Relaxed structures: Nb2CS2

Sheets with different numbers of (0001) layers were taken from layered Nb2CS2, stacked as in the bulk. Each sheet stands free in vacuum, and its atoms and in-plane lattice relaxed.

Nb2CS2 (P-3m1), relaxed in PBE+D3(BJ) (VASP):
{"group": "P-3m1", "cell": {"a": 3.245, "c": 8.443}, "sites": [["C", "1a", 0, 0, 0], ["Nb", "2d", "1/3", "2/3", 0.141], ["S", "2d", "1/3", "2/3", 0.6655]]}

A sheet of Nb2CS2 (P-3m1), 1 layer, relaxed in PBE+D3(BJ) (VASP):
5
Lattice="3.2463 0 0 -1.6231 2.8114 0 0 0 18.6485" pbc="T T F"
S 1.623 0.937 6.491
Nb 0 1.874 8.135
C 0 0 9.324
Nb 1.623 0.937 10.514
S 0 1.874 12.157

A sheet of Nb2CS2 (P-3m1), 2 layers, relaxed in PBE+D3(BJ) (VASP):
10
Lattice="3.2455 0 0 -1.6227 2.8107 0 0 0 27.0917" pbc="T T F"
S 1.623 0.937 6.477
Nb 0 1.874 8.12
C 0 0 9.307
Nb 1.623 0.937 10.499
S 0 1.874 12.136
S 1.623 0.937 14.956
Nb 0 1.874 16.593
C 0 0 17.785
Nb 1.623 0.937 18.971
S 0 1.874 20.615

A sheet of Nb2CS2 (P-3m1), 3 layers, relaxed in PBE+D3(BJ) (VASP):
15
Lattice="3.2454 0 0 -1.6227 2.8106 0 0 0 35.5348" pbc="T T F"
S 1.623 0.937 6.467
Nb 0 1.874 8.111
C 0 0 9.298
Nb 1.623 0.937 10.49
S 0 1.874 12.127
S 1.623 0.937 14.941
Nb 0 1.874 16.577
C 0 0 17.767
Nb 1.623 0.937 18.957
S 0 1.874 20.594
S 1.623 0.937 23.407
Nb 0 1.874 25.045
C 0 0 26.237
Nb 1.623 0.937 27.424
S 0 1.874 29.067
